Relaxed structures: GaSe

In a sheet of GaSe, a fraction x of the Se atoms was replaced by Te. Every composition used one cell of 12 atoms with 6 of these sites, and the atoms and the in-plane lattice relaxed.

A sheet of Ga6TeSe5, relaxed in PBEsol (GPAW):
12
Lattice="5.7022 3.2922 0 -5.7022 3.2922 0 0 0 17.8828" pbc="T T F"
Se -1.901 1.097 6.526
Se 0 4.39 6.526
Se 1.901 1.097 6.571
Ga -1.886 3.284 7.702
Ga 1.901 3.309 7.702
Ga 5.688 3.284 7.702
Ga -1.844 3.26 10.142
Ga 5.646 3.26 10.142
Ga 1.901 3.357 10.142
Se -1.901 1.097 11.32
Se 0 4.39 11.32
Te 1.901 1.097 11.505

A sheet of Ga2TeSe, relaxed in PBEsol (GPAW):
12
Lattice="5.8485 3.3766 0 -5.8485 3.3766 0 0 0 17.9781" pbc="T T F"
Te 0 4.502 6.408
Se -1.949 1.126 6.633
Se 1.949 1.126 6.633
Ga 0 0.053 7.751
Ga -1.996 3.35 7.751
Ga 1.996 3.35 7.751
Ga -1.902 3.404 10.188
Ga 1.902 3.404 10.188
Ga 0 6.698 10.188
Se 0 4.502 11.311
Te -1.949 1.126 11.533
Te 1.949 1.126 11.533

A sheet of Ga6Te5Se, relaxed in PBEsol (GPAW):
12
Lattice="6.0014 3.4649 0 -6.0014 3.4649 0 0 0 18.0733" pbc="T T F"
Te 2 1.155 6.53
Te 0 4.62 6.53
Se -2 1.155 6.667
Ga -0.078 0.045 7.799
Ga -2 3.375 7.799
Ga 2.078 3.51 7.799
Ga -0.028 0.016 10.236
Ga -2 3.432 10.236
Ga 2.029 3.481 10.236
Te 2 1.155 11.508
Te 0 4.62 11.508
Te -2 1.155 11.591
